Relaxed structures: GeSi2O6

Biaxial strain was applied to GeSi2O6 in the (001) plane. Positive strain is tensile. Indices refer to the conventional cell of the ordered crystal (C222). On the hexagonal axes of the simpler crystal in which Si and Ge aren't told apart, (001) is of the type {0001}. The atoms and the rest of the lattice relaxed, so that the only stress is the imposed one.

GeSi2O6 (C222), -0.75% biaxial strain in the (001) plane, relaxed in PBEsol (VASP) (doubtful):
{"group": "C222", "cell": {"a": 5.105, "b": 8.981, "c": 5.721}, "sites": [["Ge", "2b", 0, 0.5, 0], ["O", "4h", 0, 0.2166, 0.5], ["O", "8l", 0.2082, 0.3959, 0.1737], ["Si", "4k", 0.25, 0.25, 0.3358]]}

GeSi2O6 (C222), -2.25% biaxial strain in the (001) plane, relaxed in PBEsol (VASP) (doubtful):
{"group": "C222", "cell": {"a": 5.027, "b": 8.845, "c": 5.824}, "sites": [["Ge", "2b", 0, 0.5, 0], ["O", "4h", 0, 0.215, 0.5], ["O", "8l", 0.2105, 0.3971, 0.1746], ["Si", "4k", 0.25, 0.25, 0.3359]]}

GeSi2O6 (C222), -2.25% biaxial strain in the (001) plane, other dimensions held, relaxed in PBEsol (VASP) (doubtful):
{"group": "C222", "cell": {"a": 5.027, "b": 8.845, "c": 5.669}, "sites": [["Ge", "2b", 0, 0.5, 0], ["O", "4h", 0, 0.215, 0.5], ["O", "8l", 0.2155, 0.3982, 0.1731], ["Si", "4k", 0.25, 0.25, 0.3347]]}
